Relaxed structures: Cu2MnSnS4

In Cu2MnSnS4, a fraction x of the Sn atoms was replaced by Pt. Every composition used one cell of 16 atoms with 2 of these sites, and the atoms and the lattice relaxed.

Cu2MnSnS4 (Fmm2), spin-polarized, relaxed in PBEsol (GPAW):
{"group": "Fmm2", "cell": {"a": 7.674, "b": 7.677, "c": 10.701}, "sites": [["Cu", "8b", 0.25, 0.25, 0.25], ["Mn", "4a", 0, 0, 0], ["S", "8c", 0, 0.2415, 0.1351], ["S", "8d", 0.2416, 0, 0.8649], ["Sn", "4a", 0, 0, 0.5001]]}

Cu2MnPtS4 (Fmm2), spin-polarized, relaxed in PBEsol (GPAW):
{"group": "Fmm2", "cell": {"a": 7.316, "b": 7.529, "c": 10.062}, "sites": [["Cu", "8b", 0.25, 0.25, 0.2506], ["Mn", "4a", 0, 0, 0.9926], ["Pt", "4a", 0, 0, 0.5161], ["S", "8c", 0, 0.2274, 0.1204], ["S", "8d", 0.2444, 0, 0.8746]]}
